Relaxed structures: Mg2CdZn2Se5

Films of Mg2CdZn2Se5 with (100) faces were cut to different thicknesses. Each has the bulk's composition, and bare surfaces. Indices refer to the conventional cell of the ordered crystal (I-4m2). The in-plane lattice was held at the bulk's, and all atoms relaxed.

Mg2CdZn2Se5 (I-4m2), relaxed in HSE06:
{"group": "I-4m2", "cell": {"a": 4.155, "c": 29.6}, "sites": [["Cd", "2b", 0, 0, 0.5], ["Mg", "4e", 0, 0, 0.3011], ["Se", "2c", 0, 0.5, 0.25], ["Se", "4f", 0, 0.5, 0.0551], ["Se", "4f", 0, 0.5, 0.6478], ["Zn", "4e", 0, 0, 0.1013]]}

Mg2CdZn2Se5 (I-4m2), relaxed in r2SCAN+D4:
{"group": "I-4m2", "cell": {"a": 4.123, "c": 29.455}, "sites": [["Cd", "2b", 0, 0, 0.5], ["Mg", "4e", 0, 0, 0.3013], ["Se", "2c", 0, 0.5, 0.25], ["Se", "4f", 0, 0.5, 0.0554], ["Se", "4f", 0, 0.5, 0.6474], ["Zn", "4e", 0, 0, 0.1012]]}

The (100) surface of Mg2CdZn2Se5 (I-4m2), 4.1 Å film, relaxed in HSE06:
20
Lattice="4.155 0 0 0 29.6 0 0 0 15.0591" pbc="T T F"
Se 0 25.137 5.966
Se 0 1.284 6.211
Se 0 12.802 6.399
Se 0 18.854 6.486
Se 0 7.378 6.589
Mg 2.077 24.13 6.93
Cd 2.077 0.104 7.169
Mg 2.077 6.219 7.321
Zn 2.077 17.924 7.334
Zn 2.077 11.969 7.37
Zn 0 3.124 7.725
Mg 0 21.019 7.738
Zn 0 26.769 7.689
Cd 0 14.904 7.89
Mg 0 9.33 8.129
Se 2.077 22.178 8.47
Se 2.077 4.054 8.573
Se 2.077 27.602 8.66
Se 2.077 16.084 8.848
Se 2.077 10.337 9.093

The (100) surface of Mg2CdZn2Se5 (I-4m2), 4.1 Å film, relaxed in PBEsol:
20
Lattice="4.1179 0 0 0 29.4232 0 0 0 15.0591" pbc="T T F"
Se 0 25.062 5.99
Se 0 1.195 6.297
Se 0 12.67 6.27
Se 0 7.373 6.532
Se 0 18.735 6.508
Mg 2.059 24.075 7.025
Cd 2.059 0.039 7.288
Mg 2.059 6.207 7.312
Zn 2.059 11.9 7.299
Zn 2.059 17.792 7.332
Zn 0 3.08 7.727
Mg 0 20.919 7.748
Cd 0 14.75 7.771
Zn 0 26.611 7.76
Mg 0 9.363 8.034
Se 2.059 22.085 8.527
Se 2.059 4.024 8.551
Se 2.059 15.907 8.763
Se 2.059 27.381 8.789
Se 2.059 10.351 9.069

The (100) surface of Mg2CdZn2Se5 (I-4m2), 4.1 Å film, relaxed in r2SCAN:
20
Lattice="4.1384 0 0 0 29.5494 0 0 0 15.0591" pbc="T T F"
Se 0 25.33 6.002
Se 0 1.118 6.139
Se 0 12.803 6.198
Se 0 18.684 6.624
Se 0 7.409 6.777
Mg 2.069 24.246 6.894
Cd 2.069 0.007 7.199
Zn 2.069 12.025 7.21
Mg 2.069 6.196 7.417
Zn 2.069 17.767 7.471
Zn 0 2.993 7.589
Mg 0 20.97 7.643
Zn 0 26.8 7.849
Cd 0 14.782 7.86
Mg 0 9.472 8.165
Se 2.069 22.183 8.282
Se 2.069 3.909 8.435
Se 2.069 15.893 8.92
Se 2.069 27.578 8.861
Se 2.069 10.555 9.057

The (100) surface of Mg2CdZn2Se5 (I-4m2), 4.1 Å film, relaxed in r2SCAN+D4:
20
Lattice="4.1227 0 0 0 29.4553 0 0 0 15.0591" pbc="T T F"
Se 0 25.291 5.941
Se 0 1.093 6.087
Se 0 12.757 6.212
Se 0 18.596 6.652
Se 0 7.411 6.832
Mg 2.061 24.197 6.833
Zn 2.061 11.991 7.239
Cd 2.061 29.441 7.161
Mg 2.061 6.179 7.448
Zn 0 2.958 7.546
Zn 2.061 17.686 7.513
Mg 0 20.907 7.611
Zn 0 26.719 7.82
Cd 0 14.713 7.899
Mg 0 9.469 8.226
Se 2.061 22.139 8.227
Se 2.061 3.868 8.407
Se 2.061 27.484 8.847
Se 2.061 15.821 8.972
Se 2.061 10.563 9.118

The (100) surface of Mg2CdZn2Se5 (I-4m2), 6.2 Å film, relaxed in HSE06:
30
Lattice="4.155 0 0 0 29.6 0 0 0 17.1181" pbc="T T F"
Se 0 13.135 6.295
Se 0 1.629 6.368
Se 0 7.368 6.359
Se 0 19.131 6.367
Se 0 25.21 6.38
Mg 2.077 6.077 6.804
Mg 2.077 23.923 6.822
Cd 2.077 0.212 6.859
Zn 2.077 12.037 6.89
Zn 2.077 18.018 6.919
Zn 0 2.794 8.559
Se 2.077 4.225 8.559
Mg 0 8.704 8.559
Se 2.077 10.27 8.559
Cd 0 14.534 8.559
Se 2.077 16.222 8.559
Mg 0 20.508 8.559
Se 2.077 22.058 8.559
Zn 0 26.386 8.559
Se 2.077 27.819 8.559
Zn 2.077 12.037 10.229
Zn 2.077 18.018 10.199
Cd 2.077 0.212 10.26
Mg 2.077 6.077 10.314
Mg 2.077 23.923 10.296
Se 0 1.629 10.75
Se 0 25.21 10.738
Se 0 7.368 10.759
Se 0 13.135 10.823
Se 0 19.131 10.751

The (100) surface of Mg2CdZn2Se5 (I-4m2), 6.2 Å film, relaxed in PBEsol:
30
Lattice="4.1179 0 0 0 29.4232 0 0 0 17.1181" pbc="T T F"
Se 0 7.337 6.347
Se 0 13.071 6.295
Se 0 1.627 6.377
Se 0 18.989 6.365
Se 0 25.11 6.376
Mg 2.059 6.026 6.824
Mg 2.059 23.8 6.844
Cd 2.059 0.22 6.915
Zn 2.059 12 6.936
Zn 2.059 17.905 6.971
Zn 0 2.745 8.559
Se 2.059 4.157 8.559
Mg 0 8.642 8.559
Se 2.059 10.224 8.559
Cd 0 14.419 8.559
Se 2.059 16.097 8.559
Mg 0 20.352 8.559
Se 2.059 21.917 8.559
Zn 0 26.215 8.559
Se 2.059 27.632 8.559
Zn 2.059 17.905 10.148
Cd 2.059 0.22 10.203
Zn 2.059 12 10.182
Mg 2.059 6.026 10.294
Mg 2.059 23.8 10.274
Se 0 1.627 10.741
Se 0 25.11 10.742
Se 0 7.337 10.771
Se 0 13.071 10.823
Se 0 18.989 10.753

The (100) surface of Mg2CdZn2Se5 (I-4m2), 6.2 Å film, relaxed in r2SCAN:
30
Lattice="4.1384 0 0 0 29.5494 0 0 0 17.1181" pbc="T T F"
Se 0 13.105 6.29
Se 0 1.641 6.376
Se 0 7.358 6.362
Se 0 19.083 6.376
Se 0 25.18 6.382
Mg 2.069 6.059 6.8
Mg 2.069 23.886 6.821
Cd 2.069 0.217 6.887
Zn 2.069 12.031 6.912
Zn 2.069 17.99 6.949
Zn 0 2.789 8.559
Se 2.069 4.211 8.559
Mg 0 8.693 8.559
Se 2.069 10.263 8.559
Cd 0 14.489 8.559
Se 2.069 16.187 8.559
Mg 0 20.47 8.559
Se 2.069 22.023 8.559
Zn 0 26.33 8.559
Se 2.069 27.753 8.559
Cd 2.069 0.217 10.232
Zn 2.069 12.031 10.207
Zn 2.069 17.99 10.169
Mg 2.069 6.059 10.318
Mg 2.069 23.886 10.297
Se 0 1.641 10.742
Se 0 19.083 10.743
Se 0 25.18 10.736
Se 0 7.358 10.757
Se 0 13.105 10.828

The (100) surface of Mg2CdZn2Se5 (I-4m2), 6.2 Å film, relaxed in r2SCAN+D4:
30
Lattice="4.1227 0 0 0 29.4553 0 0 0 17.1181" pbc="T T F"
Se 0 13.07 6.285
Se 0 1.642 6.374
Se 0 7.343 6.359
Se 0 19.024 6.373
Se 0 25.105 6.379
Mg 2.061 6.038 6.798
Mg 2.061 23.805 6.819
Cd 2.061 0.213 6.887
Zn 2.061 11.992 6.91
Zn 2.061 17.927 6.949
Zn 0 2.778 8.559
Se 2.061 4.199 8.559
Mg 0 8.664 8.559
Se 2.061 10.234 8.559
Cd 0 14.435 8.559
Se 2.061 16.132 8.559
Mg 0 20.399 8.559
Se 2.061 21.95 8.559
Zn 0 26.241 8.559
Se 2.061 27.663 8.559
Cd 2.061 0.213 10.231
Zn 2.061 11.992 10.208
Zn 2.061 17.927 10.17
Mg 2.061 6.038 10.32
Mg 2.061 23.805 10.299
Se 0 1.642 10.744
Se 0 19.024 10.745
Se 0 25.105 10.739
Se 0 7.343 10.759
Se 0 13.07 10.834

The (100) surface of Mg2CdZn2Se5 (I-4m2), 8.2 Å film, relaxed in HSE06:
40
Lattice="4.155 0 0 0 29.6 0 0 0 19.1772" pbc="T T F"
Se 0 1.691 6.309
Se 0 7.385 6.311
Se 0 13.045 6.282
Se 0 19.073 6.328
Se 0 25.227 6.291
Mg 2.077 6.148 6.905
Cd 2.077 0.328 6.963
Zn 2.077 12.03 7.027
Zn 2.077 18.033 7.012
Mg 2.077 24.026 6.96
Zn 0 26.516 8.347
Zn 0 2.892 8.424
Mg 0 8.783 8.421
Cd 0 14.631 8.368
Mg 0 20.567 8.402
Se 2.077 4.285 8.624
Se 2.077 22.089 8.587
Se 2.077 27.894 8.562
Se 2.077 10.298 8.713
Se 2.077 16.26 8.658
Se 0 1.46 10.519
Se 0 25.098 10.464
Se 0 7.289 10.591
Se 0 13.094 10.615
Se 0 19.085 10.553
Mg 2.077 5.767 10.776
Zn 2.077 11.716 10.83
Zn 2.077 17.692 10.753
Mg 2.077 23.583 10.756
Cd 2.077 29.431 10.809
Zn 0 3.233 12.165
Mg 0 9.226 12.217
Cd 0 15.128 12.214
Zn 0 26.83 12.151
Mg 0 20.948 12.272
Se 2.077 4.273 12.849
Se 2.077 10.427 12.886
Se 2.077 16.491 12.869
Se 2.077 22.185 12.866
Se 2.077 27.845 12.895

The (100) surface of Mg2CdZn2Se5 (I-4m2), 8.2 Å film, relaxed in PBEsol:
40
Lattice="4.1179 0 0 0 29.4232 0 0 0 19.1772" pbc="T T F"
Se 0 1.684 6.332
Se 0 7.34 6.285
Se 0 12.97 6.291
Se 0 18.929 6.328
Se 0 25.122 6.3
Mg 2.059 6.098 6.944
Cd 2.059 0.344 7.039
Zn 2.059 11.992 7.081
Zn 2.059 17.922 7.059
Mg 2.059 23.933 7.05
Zn 0 2.846 8.442
Mg 0 8.732 8.392
Cd 0 14.53 8.373
Mg 0 20.421 8.401
Zn 0 26.367 8.352
Se 2.059 4.217 8.644
Se 2.059 21.951 8.624
Se 2.059 27.72 8.587
Se 2.059 10.257 8.735
Se 2.059 16.147 8.669
Se 0 24.968 10.442
Se 0 1.436 10.508
Se 0 18.928 10.533
Se 0 7.24 10.553
Se 0 13.009 10.59
Zn 2.059 17.558 10.735
Mg 2.059 5.709 10.777
Zn 2.059 11.656 10.825
Mg 2.059 23.444 10.785
Cd 2.059 29.242 10.805
Zn 0 3.21 12.119
Mg 0 9.221 12.127
Cd 0 15.055 12.138
Zn 0 26.703 12.097
Mg 0 20.809 12.233
Se 2.059 4.217 12.849
Se 2.059 16.396 12.845
Se 2.059 10.411 12.878
Se 2.059 22.051 12.892
Se 2.059 27.681 12.887

The (100) surface of Mg2CdZn2Se5 (I-4m2), 8.2 Å film, relaxed in r2SCAN:
40
Lattice="4.1384 0 0 0 29.5494 0 0 0 19.1772" pbc="T T F"
Se 0 1.707 6.319
Se 0 7.37 6.313
Se 0 13.01 6.282
Se 0 19.018 6.343
Se 0 25.205 6.295
Mg 2.069 6.122 6.895
Cd 2.069 0.344 7.004
Zn 2.069 12.022 7.05
Zn 2.069 17.999 7.044
Mg 2.069 24 6.968
Zn 0 2.886 8.43
Mg 0 8.769 8.42
Cd 0 14.593 8.37
Mg 0 20.529 8.405
Zn 0 26.467 8.353
Se 2.069 4.27 8.627
Se 2.069 22.056 8.584
Se 2.069 27.834 8.567
Se 2.069 10.289 8.717
Se 2.069 16.229 8.672
Se 0 1.454 10.506
Se 0 25.064 10.46
Se 0 7.281 10.593
Se 0 13.06 10.61
Se 0 19.045 10.55
Zn 2.069 17.66 10.747
Mg 2.069 5.754 10.772
Zn 2.069 11.692 10.824
Mg 2.069 23.544 10.757
Cd 2.069 29.368 10.807
Zn 0 3.225 12.133
Zn 0 26.797 12.128
Mg 0 9.226 12.209
Cd 0 15.119 12.174
Mg 0 20.896 12.282
Se 2.069 4.243 12.834
Se 2.069 10.431 12.882
Se 2.069 16.481 12.858
Se 2.069 22.145 12.864
Se 2.069 27.785 12.895

The (100) surface of Mg2CdZn2Se5 (I-4m2), 8.2 Å film, relaxed in r2SCAN+D4:
40
Lattice="4.1227 0 0 0 29.4553 0 0 0 19.1772" pbc="T T F"
Se 0 1.713 6.311
Se 0 7.357 6.317
Se 0 12.968 6.288
Se 0 18.949 6.346
Se 0 25.129 6.284
Mg 2.061 6.103 6.899
Cd 2.061 0.348 7.004
Mg 2.061 23.922 6.964
Zn 2.061 11.981 7.063
Zn 2.061 17.932 7.056
Zn 0 26.382 8.342
Zn 0 2.879 8.426
Mg 0 8.74 8.428
Cd 0 14.539 8.379
Mg 0 20.46 8.402
Se 2.061 4.26 8.632
Se 2.061 21.985 8.583
Se 2.061 27.747 8.561
Se 2.061 10.257 8.733
Se 2.061 16.172 8.687
Se 0 24.985 10.444
Se 0 1.444 10.49
Se 0 18.988 10.546
Se 0 7.257 10.595
Se 0 13.019 10.617
Mg 2.061 23.468 10.749
Mg 2.061 5.733 10.776
Zn 2.061 11.654 10.835
Zn 2.061 17.607 10.751
Cd 2.061 29.267 10.799
Zn 0 3.204 12.121
Zn 0 26.709 12.114
Mg 0 9.194 12.213
Cd 0 15.075 12.174
Mg 0 20.831 12.278
Se 2.061 4.221 12.832
Se 2.061 10.401 12.893
Se 2.061 16.441 12.866
Se 2.061 22.085 12.86
Se 2.061 27.696 12.889
